LaNi2SbC (Cmcm)

LaNi2SbC was derived from LaNi2SbN (Cmcm) by replacing N by C.

We optimised the atoms and lattice with plane-wave r2SCAN, keeping the symmetry. For comparison we relaxed it with the hybrid HSE06, PBEsol and the machine-learned potential MACE-MPA-0.

Computing times, on virtual CPUs of a shared AMD EPYC server
Method | k-points | One run
r2SCAN | 8×8×4 | 70 s on 1 CPU
PBEsol | 8×8×4 | 53 s on 1 CPU
r2SCAN+rVV10 | 8×8×4 | 53 s on 1 CPU
HSE06 | 8×8×4 | 98 s on 8 CPUs
HSE03 | 8×8×4 | 1.7 min on 8 CPUs
MACE-MPA-0 | n/a | under 1 s on 1 CPU
PBEsol+DMFT (w2dynamics) | 10×10×6 | not given
One run is the wall time to compute the 10-atom cell from scratch, at fixed geometry with those k-points, plus any analysis of its bands, orbitals and charges, which differs between methods. DMFT's k-points and times are for primitive cells, which can have fewer atoms, and one run covers its bands and all the iterations of its loop.

The properties listed below are for a state with no moment on Ni. The formation energy's elemental references include diamond-cubic C. HSE06 tends to make a metal's bands too wide and its moments too large, so a GGA is often nearer to measurement. The density of states is a broadened average over interpolated bands, and can be 20% or more from the value at the Fermi level itself.

The crystal is orthorhombic (Cmcm). Its primitive cell in fractional coordinates:
a, b, c = 6.344, 6.344, 6.883 Å; α, β, γ = 90°, 90°, 142.23°
C 0 0 0
C 0 0 0.5
Ni 0.8579 0.1421 0.0674
Ni 0.1421 0.8579 0.9326
Ni 0.1421 0.8579 0.5674
Ni 0.8579 0.1421 0.4326
Sb 0.2726 0.7274 0.25
Sb 0.7274 0.2726 0.75
La 0.5528 0.4472 0.25
La 0.4472 0.5528 0.75

Property | r2SCAN | HSE06 | PBEsol | MACE-MPA-0
Formation energy (eV/atom) | −0.397 | −0.332 | −0.354 | −0.343
Volume per atom (Å³) | 16.97 | 16.75 | 16.41 | 17.12
Bulk modulus (GPa) | 106 | n/a | 115 | 97
Density of states within 0.4 eV of E_F (states/eV per atom) | 0.72 | 0.51 | 0.75 | n/a
Shear modulus (GPa) | 48 | n/a | 50 | 44
Debye temperature from elasticity (K) | 326 | n/a | 328 | 313

It has no band gap in r2SCAN. It has none in HSE06 or HSE03 either. Dynamical mean-field theory (PBEsol+DMFT in w2dynamics; U = 8.9 eV and J = 0.93 eV on Ni d; a static U of 2 eV on Sb p; no 4f states) describes the paramagnet at 600 K. Such results depend on U and J, and some true Mott insulators stay metals. The paramagnet is a Fermi liquid. It has a mass enhancement of 1.2 and no large unscreened d moment.

At 0 K, PBEsol finds no imaginary vibration at the zone centre.